Computed properties of MnFe6Co7 (P2/m)

The starting structure is that of CoFe (Cmmm), with 1/7 of the Fe replaced by Mn in one ordered arrangement.

Our DFT code relaxed the cell in PBEsol, with our DFT code's soft PAW datasets, plane waves to 420 eV, Gaussian smearing of 0.1 eV. That geometry also served for r2SCAN (VASP) and TM (VASP). A copy was also relaxed with the machine-learned potential PET-OMat-S.

Computing times, on virtual CPUs of a shared Intel Xeon server
Method | k-points | One run
PBEsol (our DFT code) | 13×8×2 | 2.1 min on 12 CPUs
r2SCAN (VASP) | 13×8×2 | not given
TM (VASP) | 13×8×2 | not given
HISS (our DFT code) | 12×8×2 | 5.3 min on 16 CPUs
HSE06 (our DFT code) | 12×8×2 | 4.2 min on 16 CPUs
PET-OMat-S | n/a | under 1 s on 1 CPU
PBEsol+DMFT (w2dynamics) | 14×10×2 | not given
One run is the wall time to compute the 14-atom cell from scratch, at fixed geometry with those k-points, plus any analysis of its bands, orbitals and charges, which differs between methods. DMFT's k-points and times are for primitive cells, which can have fewer atoms, and one run covers its bands and all the iterations of its loop.

The formation energy's elemental references include antiferromagnetic fcc Mn. TM is Tao and Mo's meta-GGA, which comes from an expansion of the density matrix. The density of states is a broadened average over interpolated bands, and can be 20% or more from the value at the Fermi level itself. The spins were started parallel, and another order may lie lower.

The crystal is monoclinic (P2/m). Its primitive cell in POSCAR format:
MnFe6Co7
1.0
2.4261 0 -0.0141
0 3.9543 0
-0.9297 0 15.9592
Mn Fe Co
1 6 7
Direct
0.5 0.5 0.5
0.7878 0.5 0.3564
0.0702 0.5 0.2141
0.357 0.5 0.0713
0.643 0.5 0.9287
0.9298 0.5 0.7859
0.2122 0.5 0.6436
0.8648 0 0.572
0.1352 0 0.428
0.4278 0 0.2853
0.7132 0 0.1427
0 0 0
0.2868 0 0.8573
0.5722 0 0.7147

At 0 K, PET-OMat-S finds no imaginary vibration at the zone centre. In PBEsol it is unstable against its elements.

Property | Method and value
Formation energy (eV/atom) | PBEsol gives 0.039, PET-OMat-S gives 0.002
Bulk modulus (GPa) | PET-OMat-S gives 170
Density of states within 0.4 eV of E_F (states/eV per atom) | PBEsol gives 1.05, r2SCAN gives 0.54, TM gives 0.81

The hybrid HISS in our DFT code disagrees on the density of states within 0.4 eV of E_F, giving 0.26 states/eV per atom.